Relaxed structures from a DFT study of Ir on Ge's site in GeTe (R3m)

They can include metastable forms and reference structures, such as a clean host or a free molecule. Learned potentials proposed many of the starting structures, and made any amorphous part.

A periodic cell (Ge24IrTe25, charge +1), relaxed in r2SCAN+rVV10:
50
Lattice="0 0 -10.8076 10.4285 6.0209 -3.6025 0 -12.0418 -3.6025" pbc="T T T"
Ge 8.338 -4.848 -14.452
Ge 10.376 -1.174 -14.426
Te 0.039 -9.824 -13.185
Te 8.542 4.927 -13.131
Te 2.104 -6.066 -12.97
Te 6.311 1.231 -12.965
Te 6.285 -6.022 -12.93
Te 4.229 -2.418 -12.911
Te 8.368 -2.406 -12.913
Ge 2.046 -3.622 -10.873
Ge 6.114 -3.553 -10.898
Ge 4.151 0.011 -10.886
Ge 8.292 0.003 -10.872
Ge 4.133 -7.268 -10.838
Ge 10.391 -3.637 -10.846
Ge 6.254 3.608 -10.814
Ge 10.402 3.625 -10.849
Te 1.944 -1.082 -9.584
Te 0.021 -4.821 -9.351
Te 6.229 -1.172 -9.368
Te 2.105 -8.439 -9.303
Te 4.178 -4.763 -9.329
Te 4.221 2.434 -9.318
Te 8.357 2.43 -9.326
Te 8.542 -4.916 -9.199
Ge 6.253 -6.015 -7.275
Ge 8.318 -2.448 -7.268
Ge 10.414 1.05 -7.292
Ge 8.327 4.805 -7.271
Ge 2.078 -6.009 -7.227
Ge 4.182 -2.476 -7.218
Ge 2.075 1.192 -7.229
Ge 6.206 1.185 -7.24
Te 4.226 -7.196 -5.761
Te 0.024 -7.176 -5.706
Te 2.106 -3.596 -5.712
Te 6.268 -3.599 -5.743
Te 0.019 0.009 -5.706
Te 4.18 0.016 -5.698
Te 8.394 -0.024 -5.73
Te 6.246 3.602 -5.706
Ge 2.088 -8.455 -3.68
Ge 4.152 -4.868 -3.67
Ge 4.23 2.439 -3.73
Ge 8.348 2.392 -3.674
Ge 2.048 -1.225 -3.644
Ge 6.268 -1.224 -3.621
Te 1.938 1.117 -2.059
Te 0.014 -2.193 -2.001
Ir 0.002 -0.005 -0.306

A periodic cell (Ge24IrTe25, charge -1), relaxed in r2SCAN+rVV10:
50
Lattice="0 0 -10.8076 10.4285 6.0209 -3.6025 0 -12.0418 -3.6025" pbc="T T T"
Te 10.399 -3.532 -16.717
Ge 10.396 -1.281 -14.614
Ge 8.422 -4.87 -14.467
Te 2.086 -6.029 -12.983
Te 4.18 -2.427 -12.992
Te 8.345 -2.398 -12.982
Te 6.264 1.223 -13.01
Te 6.19 -6.076 -12.868
Te 8.409 4.855 -12.902
Ge 4.259 -7.193 -10.994
Ge 2.029 -3.682 -10.951
Ge 6.496 3.75 -11.012
Ge 6.315 -3.676 -10.88
Ge 4.122 -0.018 -10.933
Ge 8.296 0 -10.883
Ge 10.424 3.707 -10.867
Te 2.143 -1.275 -9.51
Te 2.015 -8.449 -9.401
Te 4.183 -4.884 -9.37
Te 0.024 -4.82 -9.389
Te 8.339 -4.805 -9.36
Te 6.247 -1.199 -9.381
Te 10.415 -1.186 -9.389
Te 3.961 2.287 -9.292
Te 8.262 2.378 -9.267
Te 10.333 5.965 -9.098
Ir 0.316 0.182 -8.149
Ge 4.087 -2.397 -7.41
Ge 6.33 1.263 -7.393
Ge 0.025 -9.593 -7.319
Ge 2.08 -6.007 -7.283
Ge 6.246 -5.971 -7.322
Ge 8.254 -2.425 -7.347
Ge 2.267 1.307 -7.276
Ge 10.404 1.287 -7.278
Ge 8.259 4.768 -7.291
Te 4.192 -7.229 -5.803
Te 2.099 -3.617 -5.779
Te 6.267 -3.592 -5.784
Te 4.118 -0.053 -5.798
Te 8.29 0.049 -5.767
Te 6.244 3.605 -5.756
Te 2.068 -10.846 -5.741
Ge 2.047 -8.461 -3.728
Ge 4.15 -4.856 -3.679
Ge 2.13 -1.204 -3.717
Ge 6.266 -1.219 -3.682
Ge 4.119 2.378 -3.689
Ge 8.383 2.374 -3.718
Te 0.006 -2.416 -2.156

A periodic cell (Ge24IrTe25, charge -1, atomic moments summing to 1.4 μB), relaxed in r2SCAN+rVV10:
50
Lattice="0 0 -10.8076 10.4285 6.0209 -3.6025 0 -12.0418 -3.6025" pbc="T T T"
Te 8.323 -7.235 -16.643
Ge 6.338 -8.38 -14.608
Ge 8.226 -4.838 -14.582
Ge 10.39 -1.326 -14.605
Te 0.04 -9.612 -13.02
Te 2.144 -5.993 -12.964
Te 4.248 -2.402 -12.952
Te 8.396 -2.433 -12.988
Te 6.272 1.209 -12.975
Te 6.298 -6.029 -12.94
Ir 10.41 6.006 -11.631
Ge 2.014 -3.632 -10.955
Ge 10.352 3.522 -10.973
Ge 4.157 -7.248 -10.897
Ge 6.295 -3.668 -10.87
Ge 10.399 -3.549 -10.898
Ge 4.118 0.045 -10.945
Ge 8.321 -0.019 -10.891
Te 2.084 -8.415 -9.356
Te 0.042 -4.8 -9.407
Te 4.2 -4.81 -9.367
Te 8.379 -4.786 -9.354
Te 2.126 -1.18 -9.419
Te 6.311 -1.167 -9.361
Te 4.208 2.427 -9.399
Te 8.352 2.45 -9.337
Te 0.051 -12.006 -8.977
Ge 6.196 -6.029 -7.35
Ge 8.29 -2.462 -7.354
Ge 4.045 -2.38 -7.404
Ge 2.152 1.243 -7.39
Ge 8.328 4.807 -7.367
Ge 2.045 -6.037 -7.325
Ge 6.236 1.198 -7.293
Ge 10.398 1.265 -7.266
Te 4.182 -7.212 -5.769
Te 2.092 -3.554 -5.784
Te 6.291 -3.587 -5.812
Te 4.184 -0.006 -5.753
Te 8.363 0.025 -5.76
Te 0.046 -7.161 -5.742
Te 6.269 3.619 -5.715
Ge 2.101 -8.502 -3.738
Ge 4.144 -4.832 -3.686
Ge 2.121 -1.259 -3.697
Ge 6.223 -1.236 -3.721
Ge 4.117 2.377 -3.721
Ge 8.309 2.359 -3.742
Te 0.044 -2.392 -2.151
Te 2.097 1.211 -2.124

A periodic cell (Ge24IrTe25, charge -3), relaxed in r2SCAN+rVV10:
50
Lattice="0 0 -10.8076 10.4285 6.0209 -3.6025 0 -12.0418 -3.6025" pbc="T T T"
Te 8.333 -7.229 -16.516
Ge 8.371 -4.935 -14.568
Ge 10.362 -1.262 -14.559
Te 0.022 -9.512 -13.028
Te 2.148 -6.012 -12.977
Te 4.223 -2.407 -12.935
Te 8.384 -2.374 -12.912
Te 6.294 1.241 -12.947
Te 6.239 -6.061 -12.814
Ge 4.233 -7.24 -11.021
Ge 1.989 -3.629 -11.036
Ge 10.407 -3.529 -10.96
Ge 8.269 -0.068 -11.011
Ge 4.12 -0.016 -10.984
Ge 6.302 3.638 -10.98
Ge 10.344 3.692 -10.962
Ge 6.283 -3.724 -10.86
Te 0.059 -4.765 -9.372
Te 2.203 -1.249 -9.432
Te 6.296 -1.155 -9.37
Te 2.079 -8.394 -9.258
Te 4.207 -4.822 -9.295
Te 8.368 -4.768 -9.303
Te 4.192 2.421 -9.334
Te 8.302 2.414 -9.21
Te 0.01 -12.032 -9.054
Ir 0.162 0.084 -8.165
Ge 4.063 -9.695 -7.375
Ge 2.037 -6.098 -7.367
Ge 6.193 -6.017 -7.39
Ge 8.282 -2.488 -7.431
Ge 4.09 -2.436 -7.361
Ge 6.279 1.261 -7.417
Ge 8.252 4.763 -7.421
Ge 2.159 1.246 -7.349
Ge 10.348 1.284 -7.261
Te 6.329 -3.587 -5.771
Te 0.026 -7.18 -5.729
Te 4.219 -7.207 -5.74
Te 2.139 -3.592 -5.713
Te 4.194 -0.022 -5.654
Te 8.354 0.039 -5.692
Te 6.284 3.628 -5.717
Ge 2.047 -8.472 -3.778
Ge 4.077 -4.849 -3.808
Ge 2.143 -1.264 -3.757
Ge 6.164 -1.207 -3.764
Ge 8.318 2.351 -3.788
Te 0.054 -2.41 -2.099
Te 2.088 1.206 -2.127

A periodic cell (Ge24IrTe25, charge -2, atomic moments summing to 0.7 μB), relaxed in r2SCAN+rVV10:
50
Lattice="0 0 -10.8076 10.4285 6.0209 -3.6025 0 -12.0418 -3.6025" pbc="T T T"
Ge 10.397 -1.274 -14.583
Ge 8.423 -4.899 -14.497
Te -0.001 -9.538 -13.092
Te 2.098 -6.025 -12.976
Te 4.193 -2.432 -12.97
Te 8.353 -2.408 -12.971
Te 6.262 1.214 -12.995
Te 6.196 -6.078 -12.854
Te 8.361 4.822 -12.911
Ir 0.281 -11.867 -11.743
Ge 4.247 -7.205 -10.984
Ge 6.379 3.681 -10.971
Ge 2.029 -3.662 -10.95
Ge 6.313 -3.692 -10.877
Ge 4.135 -0.007 -10.93
Ge 8.294 -0.021 -10.903
Ge 10.396 3.727 -10.893
Te 2.168 -1.258 -9.475
Te 4.184 -4.864 -9.351
Te 0.026 -4.804 -9.382
Te 8.351 -4.806 -9.351
Te 6.258 -1.194 -9.374
Te 10.418 -1.18 -9.363
Te 4.108 2.37 -9.359
Te 2.038 -8.433 -9.343
Te 8.267 2.377 -9.257
Te 10.367 5.981 -9.077
Ge 4.096 -2.408 -7.376
Ge 8.271 -2.439 -7.351
Ge 6.318 1.251 -7.381
Ge 0.017 -9.576 -7.325
Ge 2.059 -6.031 -7.303
Ge 6.239 -6.012 -7.319
Ge 2.265 1.308 -7.322
Ge 10.388 1.286 -7.275
Ge 8.267 4.769 -7.32
Te 4.19 -7.234 -5.788
Te 2.098 -3.614 -5.761
Te 6.286 -3.609 -5.776
Te 4.146 -0.045 -5.742
Te 8.313 0.031 -5.748
Te 6.256 3.607 -5.743
Ge 2.068 -8.455 -3.732
Ge 4.131 -4.848 -3.699
Ge 2.143 -1.222 -3.721
Ge 6.238 -1.231 -3.706
Ge 4.103 2.363 -3.72
Ge 8.345 2.381 -3.713
Te 0.019 -2.415 -2.145
Te 2.071 1.194 -2.144

A periodic cell (Ge24IrTe25, atomic moments summing to 0.6 μB), relaxed in r2SCAN+rVV10:
50
Lattice="0 0 -10.8076 10.4285 6.0209 -3.6025 0 -12.0418 -3.6025" pbc="T T T"
Ge 8.33 -4.853 -14.476
Ge 10.369 -1.219 -14.457
Te 0.034 -9.786 -13.137
Te 8.538 4.922 -13.125
Te 2.097 -6.044 -12.97
Te 6.304 1.227 -12.972
Te 6.268 -6.024 -12.943
Te 4.23 -2.421 -12.904
Te 8.354 -2.424 -12.934
Ge 4.106 -7.285 -10.853
Ge 2.06 -3.63 -10.855
Ge 4.145 -0.03 -10.88
Ge 8.315 -0.008 -10.872
Ge 10.393 3.613 -10.874
Ge 6.203 -3.615 -10.84
Ge 10.395 -3.623 -10.826
Ge 6.246 3.599 -10.819
Te 1.974 -1.109 -9.537
Te 0.019 -4.837 -9.357
Te 6.247 -1.19 -9.368
Te 2.079 -8.451 -9.31
Te 4.173 -4.792 -9.337
Te 4.205 2.421 -9.33
Te 8.35 2.41 -9.339
Te 8.52 -4.919 -9.199
Ge 6.254 -6.015 -7.271
Ge 4.14 -2.463 -7.254
Ge 8.323 -2.434 -7.251
Ge 6.181 1.169 -7.251
Ge 8.358 4.821 -7.265
Ge 2.071 -6.026 -7.245
Ge 2.054 1.18 -7.248
Ge 10.405 1.159 -7.233
Te 4.219 -7.207 -5.767
Te 6.255 -3.597 -5.752
Te 0.026 -7.179 -5.7
Te 2.086 -3.605 -5.733
Te 0.003 -0.004 -5.716
Te 4.156 -0.005 -5.709
Te 8.373 -0.02 -5.735
Te 6.226 3.59 -5.711
Ge 4.284 2.465 -3.758
Ge 2.051 -8.444 -3.675
Ge 4.153 -4.849 -3.67
Ge 8.352 2.392 -3.671
Ge 2.061 -1.234 -3.622
Ge 6.251 -1.224 -3.641
Te 0.004 -2.212 -1.997
Te 1.895 1.089 -1.999
Ir 0.011 0.001 -0.264

A periodic cell (Ge24IrTe25, atomic moments summing to 0.7 μB), relaxed in r2SCAN+rVV10:
50
Lattice="0 0 -10.8076 10.4285 6.0209 -3.6025 0 -12.0418 -3.6025" pbc="T T T"
Te 10.412 -3.555 -16.694
Ge 10.384 -1.29 -14.61
Ge 8.326 -4.829 -14.474
Te 2.103 -6.02 -12.99
Te 4.196 -2.41 -12.987
Te 8.358 -2.403 -12.997
Te 6.274 1.216 -13.011
Te 6.228 -6.07 -12.908
Te 8.398 4.848 -12.934
Ir 0.258 -11.891 -11.746
Ge 6.507 3.755 -11.071
Ge 4.234 -7.214 -10.957
Ge 2.012 -3.678 -10.955
Ge 2.234 -10.751 -10.857
Ge 6.314 -3.668 -10.871
Ge 4.119 0.008 -10.925
Ge 8.313 0.003 -10.864
Ge 10.41 3.606 -10.871
Te 2.127 -1.249 -9.484
Te 2.023 -8.437 -9.407
Te 4.193 -4.87 -9.384
Te 0.028 -4.813 -9.399
Te 8.353 -4.804 -9.358
Te 6.261 -1.187 -9.386
Te 3.948 2.278 -9.268
Te 8.286 2.41 -9.303
Te 10.359 5.98 -9.076
Ge 4.072 -2.404 -7.407
Ge 8.249 -2.442 -7.354
Ge 6.298 1.248 -7.353
Ge 0.021 -9.592 -7.304
Ge 2.081 -6.008 -7.284
Ge 6.237 -5.976 -7.339
Ge 10.409 1.281 -7.268
Ge 8.279 4.779 -7.29
Te 0.014 -7.201 -5.781
Te 4.191 -7.218 -5.806
Te 2.098 -3.602 -5.792
Te 6.276 -3.593 -5.8
Te 4.131 -0.051 -5.805
Te 8.307 0.047 -5.782
Te 6.244 3.604 -5.753
Ge 2.071 -8.478 -3.721
Ge 4.159 -4.845 -3.664
Ge 2.128 -1.208 -3.704
Ge 6.264 -1.218 -3.683
Ge 4.123 2.38 -3.673
Ge 8.377 2.367 -3.734
Te 0.015 -2.406 -2.154
Te 2.069 1.195 -2.139

A periodic cell (Ge24IrTe25, charge -2, atomic moments summing to 0.7 μB), relaxed in r2SCAN+rVV10:
50
Lattice="0 0 -10.8076 10.4285 6.0209 -3.6025 0 -12.0418 -3.6025" pbc="T T T"
Ge 8.456 -4.79 -14.78
Te 0.135 -9.746 -12.76
Te 6.306 -6.111 -12.761
Te 8.462 4.717 -12.808
Te 2.127 -6.144 -12.744
Te 4.23 -2.507 -12.747
Te 8.412 -2.453 -12.713
Te 6.322 1.184 -12.722
Ge 0.09 -7.341 -11.189
Ge 4.354 -7.283 -11.194
Ge 2.255 -3.651 -11.205
Ge 4.316 0.023 -11.236
Ge 8.53 -0.043 -11.177
Ge 6.449 3.657 -11.175
Ge 6.409 -3.663 -11.028
Te 8.45 -4.99 -9.293
Te 2.16 -8.497 -9.156
Te 4.205 -4.857 -9.211
Te 2.073 -1.276 -9.214
Te 6.286 -1.314 -9.191
Te 4.225 2.307 -9.151
Te 8.411 2.319 -9.177
Te 0.086 -4.896 -9.129
Ge 6.425 -6 -7.763
Ge 4.202 -2.403 -7.727
Ge 8.426 -2.433 -7.592
Ge 6.413 1.256 -7.575
Ge 0.235 -9.62 -7.549
Ge 2.117 -6.094 -7.481
Ge 0.18 -2.411 -7.546
Ge 2.276 1.099 -7.494
Ge 8.473 4.692 -7.539
Ir 8.102 -4.611 -6.475
Te 0.152 -7.299 -5.675
Te 6.352 3.428 -5.666
Te 4.292 -7.258 -5.568
Te 8.361 -0.192 -5.561
Te 2.124 -3.689 -5.488
Te 0.099 -0.112 -5.528
Te 4.243 -0.049 -5.527
Te 6.02 -3.512 -5.424
Ge 2.265 -8.435 -4.085
Ge 8.501 2.394 -4.109
Ge 2.22 -1.143 -3.976
Ge 0.173 -4.754 -3.869
Ge 4.257 -4.914 -3.814
Ge 6.447 -1.189 -3.825
Ge 4.116 2.268 -3.802
Te 0.068 -2.535 -2.014
Te 2.167 1.135 -2.021

A periodic cell (Ge24IrTe25, charge -3), relaxed in r2SCAN+rVV10:
50
Lattice="0 0 -10.8076 10.4285 6.0209 -3.6025 0 -12.0418 -3.6025" pbc="T T T"
Te 8.379 -7.19 -16.56
Te 10.315 -3.59 -16.521
Ge 6.42 -8.317 -14.692
Ge 8.24 -4.878 -14.59
Ge 10.321 -1.323 -14.604
Te 6.242 -5.986 -12.953
Te 4.092 -2.427 -13.007
Te 8.293 -2.413 -12.969
Te 10.312 -6.073 -12.914
Te 2.121 -6.031 -12.912
Te 6.184 1.209 -12.922
Te 10.404 1.214 -12.948
Te 4.504 -9.427 -12.724
Ge 2.052 -10.85 -11.118
Ge 8.317 -7.225 -11.028
Ge 10.258 -3.672 -10.959
Ge 4.174 -0.022 -11.025
Ge 10.311 3.592 -10.974
Ge 4.086 -7.262 -10.86
Ge 2.001 -3.678 -10.909
Ge 6.221 -3.65 -10.856
Ge 8.29 -0.042 -10.925
Ir 2.427 1.379 -10.045
Te 2.056 -8.427 -9.353
Te 10.356 -1.236 -9.404
Te 4.185 -4.773 -9.272
Te 8.285 -4.812 -9.335
Te 2.018 -1.306 -9.3
Te 6.252 -1.142 -9.316
Te 8.347 2.403 -9.339
Te 6.236 -8.428 -9.241
Ge 1.983 -6.095 -7.372
Ge 3.978 -2.399 -7.416
Ge 4.04 -9.688 -7.323
Ge 6.168 -6.122 -7.271
Ge 8.228 -2.446 -7.298
Ge 6.174 1.174 -7.261
Ge 10.357 1.225 -7.247
Te 1.917 -10.916 -5.759
Te 2.042 -3.628 -5.765
Te 4.142 0 -5.751
Te 4.119 -7.264 -5.711
Te 6.244 -3.623 -5.733
Te 8.368 0.014 -5.664
Te 10.389 3.597 -5.733
Ge 2.03 -8.434 -3.792
Ge 1.93 -1.291 -3.772
Ge 6.137 -1.234 -3.764
Ge 4.086 -4.826 -3.714
Ge 8.201 2.408 -3.682

A periodic cell (Ge49IrTe50, charge +1), relaxed in r2SCAN+rVV10:
100
Lattice="10.4285 -6.0209 -7.205 0 12.0418 -7.205 10.4285 6.0209 7.205" pbc="T T T"
Ge 10.422 3.591 -10.892
Ge 8.353 7.174 -10.866
Ge 12.503 7.179 -10.872
Te 10.417 -1.145 -9.408
Te 8.338 2.471 -9.382
Te 12.496 2.473 -9.39
Te 6.254 6.077 -9.383
Te 10.425 6.083 -9.363
Te 14.589 6.076 -9.387
Te 4.169 9.691 -9.376
Te 16.669 9.699 -9.38
Te 8.327 9.67 -9.35
Te 12.516 9.675 -9.348
Ge 10.426 1.106 -7.284
Ge 6.24 8.385 -7.252
Ge 14.61 8.381 -7.254
Ge 8.335 4.743 -7.25
Ge 12.489 4.747 -7.24
Ge 10.419 8.333 -7.233
Ge 8.321 11.996 -7.201
Ge 12.529 11.991 -7.198
Te 10.417 -3.765 -6.039
Te 1.887 10.981 -5.956
Te 18.949 10.988 -5.971
Te 8.351 0 -5.798
Te 12.494 0.002 -5.797
Te 6.217 3.637 -5.76
Te 10.412 3.638 -5.779
Te 4.14 7.297 -5.788
Te 8.322 7.264 -5.768
Te 12.514 7.263 -5.77
Te 16.702 7.298 -5.79
Te 6.2 10.897 -5.757
Te 14.643 10.896 -5.761
Te 14.634 3.634 -5.749
Te 10.421 10.905 -5.711
Ge 16.581 2.393 -3.656
Ge 10.424 5.944 -3.663
Ge 2.076 5.978 -3.665
Ge 18.767 5.976 -3.664
Ge 10.426 13.087 -3.682
Ge 6.248 13.199 -3.661
Ge 14.608 13.194 -3.663
Ge 6.263 -1.283 -3.645
Ge 14.585 -1.279 -3.649
Ge 10.426 -1.227 -3.575
Ge 8.333 2.345 -3.635
Ge 4.21 2.354 -3.615
Ge 12.492 2.354 -3.639
Ge 6.251 5.961 -3.639
Ge 14.591 5.97 -3.638
Ge 4.168 9.592 -3.647
Ge 8.34 9.556 -3.637
Ge 12.513 9.562 -3.637
Ge 16.68 9.593 -3.636
Te 6.248 1.248 -2.156
Te 10.415 1.226 -2.174
Te 14.58 1.26 -2.169
Te 8.334 4.845 -2.182
Te 12.503 4.849 -2.182
Te 4.158 4.855 -2.177
Te 16.67 4.854 -2.18
Te 6.223 8.48 -2.158
Te 10.421 8.464 -2.17
Te 14.614 8.479 -2.152
Te 8.338 12.091 -2.186
Te 12.505 12.088 -2.189
Te 1.902 1.165 -2.095
Te 18.959 1.154 -2.074
Te 10.424 15.921 -2.024
Ge 4.155 -0.053 -0.065
Ge 16.687 -0.044 -0.079
Ge 2.098 3.573 -0.079
Ge 18.751 3.573 -0.086
Ge 10.427 10.776 -0.056
Ge 8.359 14.405 -0.07
Ge 12.49 14.405 -0.06
Ge 6.243 3.552 -0.042
Ge 10.43 3.552 -0.016
Ge 14.614 3.558 -0.043
Ge 4.182 7.147 -0.032
Ge 8.334 7.168 -0.037
Ge 12.521 7.162 -0.031
Ge 16.679 7.153 -0.03
Ge 6.271 10.784 -0.039
Ge 14.584 10.782 -0.041
Te 4.156 2.463 1.423
Te 8.326 2.467 1.437
Te 12.523 2.468 1.438
Te 16.686 2.463 1.423
Te 10.421 6.064 1.431
Te 8.351 9.671 1.429
Te 12.497 9.667 1.432
Te 10.418 13.295 1.427
Te 6.262 6.062 1.451
Te 14.581 6.065 1.456
Ge 10.419 8.371 3.499
Ge 8.345 4.772 3.565
Ge 12.513 4.761 3.557
Ir 10.419 6.047 6.882

A periodic cell (Ge49IrTe50, charge -1), relaxed in r2SCAN+rVV10:
100
Lattice="10.4285 -6.0209 -7.205 0 12.0418 -7.205 10.4285 6.0209 7.205" pbc="T T T"
Ir 10.478 5.672 -11.816
Ge 10.463 3.422 -10.926
Ge 12.468 7.098 -10.853
Ge 8.428 7.142 -10.816
Te 8.377 2.563 -9.453
Te 10.443 -1.125 -9.367
Te 12.53 2.547 -9.445
Te 14.617 6.038 -9.36
Te 6.26 6.053 -9.353
Te 4.197 9.723 -9.379
Te 16.69 9.717 -9.374
Te 8.345 9.782 -9.283
Te 12.54 9.769 -9.286
Te 10.425 6.271 -9.152
Ge 10.452 1.14 -7.253
Ge 8.366 4.774 -7.263
Ge 12.542 4.774 -7.255
Ge 14.593 8.362 -7.254
Ge 6.297 8.373 -7.248
Ge 10.441 8.478 -7.126
Te 2.223 10.83 -5.882
Te 10.437 -3.76 -5.758
Te 8.381 0.047 -5.785
Te 12.506 0.04 -5.778
Te 6.271 3.69 -5.758
Te 10.447 3.703 -5.757
Te 14.617 3.686 -5.756
Te 4.194 7.279 -5.793
Te 16.693 7.287 -5.792
Te 18.669 10.846 -5.828
Te 6.29 10.923 -5.786
Te 10.444 10.941 -5.78
Te 14.59 10.908 -5.79
Te 8.342 7.314 -5.715
Te 12.54 7.306 -5.719
Ge 4.141 9.663 -3.813
Ge 16.783 9.68 -3.823
Ge 8.35 2.335 -3.695
Ge 12.54 2.34 -3.679
Ge 4.145 2.365 -3.67
Ge 16.752 2.363 -3.651
Ge 18.802 5.949 -3.668
Ge 2.096 5.95 -3.661
Ge 10.451 -1.273 -3.607
Ge 6.307 -1.223 -3.606
Ge 14.587 -1.233 -3.6
Ge 10.439 5.942 -3.632
Ge 6.258 6.004 -3.61
Ge 14.635 6.009 -3.609
Ge 8.327 9.611 -3.611
Ge 12.562 9.597 -3.604
Ge 6.252 13.178 -3.644
Ge 14.635 13.179 -3.648
Ge 10.442 13.271 -3.61
Te 2.096 1.254 -2.165
Te 6.257 1.318 -2.169
Te 10.442 1.283 -2.207
Te 18.798 1.252 -2.154
Te 8.346 4.892 -2.153
Te 12.533 4.895 -2.157
Te 6.257 8.505 -2.166
Te 14.624 8.499 -2.155
Te 8.333 12.131 -2.166
Te 12.545 12.122 -2.174
Te 10.443 15.717 -2.198
Te 14.63 1.319 -2.149
Te 4.14 4.905 -2.136
Te 16.749 4.909 -2.139
Te 10.437 8.537 -2.114
Ge 8.376 -0.056 -0.094
Ge 12.52 -0.073 -0.112
Ge 4.244 0.011 -0.108
Ge 16.64 -0.004 -0.099
Ge 2.093 3.417 -0.052
Ge 18.791 3.415 -0.058
Ge 8.339 7.188 -0.076
Ge 12.573 7.207 -0.086
Ge 10.442 10.709 -0.064
Ge 6.236 10.777 -0.083
Ge 14.658 10.776 -0.088
Ge 12.554 14.41 -0.064
Ge 6.276 3.591 -0.025
Ge 10.451 3.621 0.002
Ge 14.611 3.586 -0.04
Ge 4.172 7.19 -0.029
Ge 16.726 7.201 -0.034
Ge 8.349 14.431 -0.048
Te 4.19 2.485 1.449
Te 16.682 2.483 1.432
Te 6.253 6.133 1.448
Te 10.446 6.132 1.417
Te 14.636 6.143 1.442
Te 8.359 9.723 1.446
Te 12.52 9.726 1.438
Te 8.341 2.526 1.46
Te 12.544 2.523 1.451
Te 10.447 13.436 1.487
Ge 8.358 4.727 3.519
Ge 12.537 4.733 3.515
Ge 10.447 8.364 3.569

A periodic cell (Ge49IrTe50, charge -3), relaxed in r2SCAN+rVV10:
100
Lattice="10.4285 -6.0209 -7.205 0 12.0418 -7.205 10.4285 6.0209 7.205" pbc="T T T"
Ge 10.421 3.57 -10.882
Ge 8.314 7.08 -10.932
Ge 12.527 7.249 -10.779
Te 4.125 9.638 -9.466
Te 8.32 9.659 -9.455
Te 10.401 -1.161 -9.417
Te 8.319 2.468 -9.396
Te 12.518 2.474 -9.409
Te 10.377 6.033 -9.402
Te 6.232 6.057 -9.401
Te 14.632 6.069 -9.436
Te 12.52 9.718 -9.424
Te 16.73 9.697 -9.355
Ge 10.461 1.094 -7.26
Ge 12.506 4.745 -7.305
Ge 8.364 4.776 -7.309
Ge 6.258 8.393 -7.29
Ge 10.414 8.381 -7.288
Ge 14.589 8.381 -7.3
Ge 4.051 11.922 -7.221
Ge 16.731 11.903 -7.233
Te 10.309 -3.593 -5.794
Te 12.535 0.006 -5.778
Te 8.345 0.075 -5.782
Te 6.267 3.696 -5.804
Te 10.434 3.665 -5.813
Te 14.585 3.672 -5.818
Te 4.168 7.277 -5.849
Te 8.335 7.289 -5.814
Te 12.502 7.276 -5.816
Te 16.666 7.276 -5.827
Te 1.975 10.706 -5.79
Te 6.258 10.918 -5.758
Te 10.421 10.859 -5.848
Te 14.585 10.86 -5.82
Te 18.791 10.876 -5.754
Ge 10.404 -1.374 -3.823
Ge 4.043 9.651 -3.818
Ge 16.807 9.651 -3.797
Ge 6.236 -1.311 -3.709
Ge 4.1 2.317 -3.732
Ge 8.297 2.331 -3.658
Ge 12.532 2.332 -3.672
Ge 16.734 2.365 -3.673
Ge 2.072 5.945 -3.652
Ge 6.221 6.006 -3.651
Ge 10.448 5.978 -3.703
Ge 18.791 5.998 -3.684
Ge 12.542 9.553 -3.658
Ge 6.266 13.174 -3.704
Ge 14.588 13.195 -3.693
Ge 14.635 -1.193 -3.621
Ge 14.618 6.005 -3.639
Ge 8.304 9.623 -3.645
Ge 10.421 13.217 -3.634
Te 2.003 1.191 -2.333
Te 18.797 1.248 -2.2
Te 6.213 1.255 -2.175
Te 10.416 1.28 -2.213
Te 4.172 4.871 -2.177
Te 8.344 4.91 -2.226
Te 12.52 4.895 -2.209
Te 16.717 4.907 -2.187
Te 6.229 8.5 -2.19
Te 10.427 8.479 -2.211
Te 14.626 8.486 -2.191
Te 12.525 12.071 -2.215
Te 10.434 15.687 -2.246
Te 14.629 1.371 -2.136
Te 8.414 12.077 -2.111
Ge 6.359 3.573 -0.215
Ge 12.518 14.346 -0.157
Ge 8.325 -0.086 -0.118
Ge 12.504 -0.091 -0.128
Ge 10.457 3.525 -0.149
Ge 14.59 3.546 -0.093
Ge 18.718 3.556 -0.112
Ge 4.168 7.157 -0.084
Ge 8.31 7.215 -0.126
Ge 12.534 7.224 -0.098
Ge 16.683 7.219 -0.077
Ge 6.224 10.77 -0.108
Ge 10.381 10.796 -0.109
Ge 14.608 10.752 -0.085
Ge 2.013 3.358 -0.049
Ge 8.335 14.413 -0.033
Ir 2.493 1.305 1.262
Te 8.378 2.461 1.34
Te 12.516 2.42 1.354
Te 16.677 2.465 1.398
Te 6.271 6.124 1.405
Te 10.418 6.105 1.362
Te 14.6 6.13 1.413
Te 8.318 9.714 1.385
Te 12.521 9.706 1.421
Te 10.447 13.279 1.392
Te 4.585 2.692 1.681
Ge 12.472 4.719 3.408
Ge 10.398 8.32 3.411
Ge 8.35 4.75 3.518
